Crystal record: MgIn2TiS6 (R3)

MgIn2TiS6 was modelled from MgBi2TiS6 (R3; itself made from BiFeO3 by substitution) by replacing Bi by In.

VASP relaxed the cell in PBEsol, with PBE PAW potentials (Mg, S, Ti_sv, In_d), a 450 eV cutoff, Gaussian smearing of 0.02 eV. A copy was also relaxed with the machine-learned potential PET-OMat-S.

Computing times, on virtual CPUs of a shared server
Method | k-points | One run
PBEsol (VASP) | 4×4×4 | 95 s on 1 CPU
PET-OMat-S | n/a | under 1 s on 1 CPU
One run is the wall time to compute the 10-atom cell from scratch, at fixed geometry with those k-points, plus any analysis of its bands, orbitals and charges, which differs between methods.

The formation energy's elemental references include the S8 molecule.

The crystal is trigonal, R3 (No. 146, hexagonal axes), with a = 6.397 Å, c = 17.209 Å. Its sites are Mg 3a (0, 0, 0.2848); S 9b (0.3648, 0.3176, 0.2133), 9b (0.0067, 0.3715, 0.0506); Ti 3a (0, 0, 0.7843); In 3a (0, 0, 0.4947), 3a (0, 0, 0.9907). Mg has 6 S at 2.52 to 2.63 Å; Ti has 6 S at 2.36 to 2.50 Å; In has 6 S at 2.50 to 2.76 Å.

Property | PBEsol | PET-OMat-S
Band gap (eV) | 0.94 | n/a
Formation energy (eV/atom) | −0.929 | −0.878
Volume per atom (Å³) | 20.33 | 21.17
Bulk modulus (GPa) | n/a | 70
Highest TO phonon at Γ (cm⁻¹) | 343 | 333

In PBEsol the gap is indirect; the valence edge is mainly S p; the conduction edge is mainly Ti d.

At 0 K, PBEsol finds no imaginary vibration at the zone centre.